Relaxed structures: LiNb3O8

In LiNb3O8, every Nb atom was replaced by Sb or Ta. Each began in the structure of LiNb3O8, and the atoms and the lattice relaxed within its symmetry.

LiSb3O8 (P21/c), relaxed in r2SCAN:
{"group": "P2_1/c", "cell": {"a": 7.335, "b": 5.079, "c": 14.987, "beta": 106.96}, "sites": [["Li", "4e", 0.2576, 0.2442, 0.9179], ["O", "4e", 0.0227, 0.5815, 0.0977], ["O", "4e", 0.0935, 0.0671, 0.7848], ["O", "4e", 0.1407, 0.5935, 0.4586], ["O", "4e", 0.2264, 0.0837, 0.1564], ["O", "4e", 0.2717, 0.5855, 0.8431], ["O", "4e", 0.3492, 0.0705, 0.5449], ["O", "4e", 0.4065, 0.5822, 0.2144], ["O", "4e", 0.4961, 0.5746, 0.5949], ["Sb", "4e", 0.0202, 0.7388, 0.8354], ["Sb", "4e", 0.2455, 0.7479, 0.5803], ["Sb", "4e", 0.4936, 0.2471, 0.6598]]}

LiSb3O8 (P21/c), relaxed in PBEsol:
{"group": "P2_1/c", "cell": {"a": 7.351, "b": 5.096, "c": 15.032, "beta": 107.05}, "sites": [["Li", "4e", 0.2577, 0.2435, 0.918], ["O", "4e", 0.0194, 0.583, 0.0968], ["O", "4e", 0.0962, 0.0672, 0.7857], ["O", "4e", 0.1401, 0.5906, 0.4583], ["O", "4e", 0.2275, 0.0831, 0.1573], ["O", "4e", 0.2713, 0.5815, 0.8432], ["O", "4e", 0.3492, 0.0705, 0.5443], ["O", "4e", 0.4043, 0.5818, 0.214], ["O", "4e", 0.4963, 0.5746, 0.5943], ["Sb", "4e", 0.0196, 0.7379, 0.8351], ["Sb", "4e", 0.2446, 0.7481, 0.5801], ["Sb", "4e", 0.4942, 0.247, 0.6598]]}
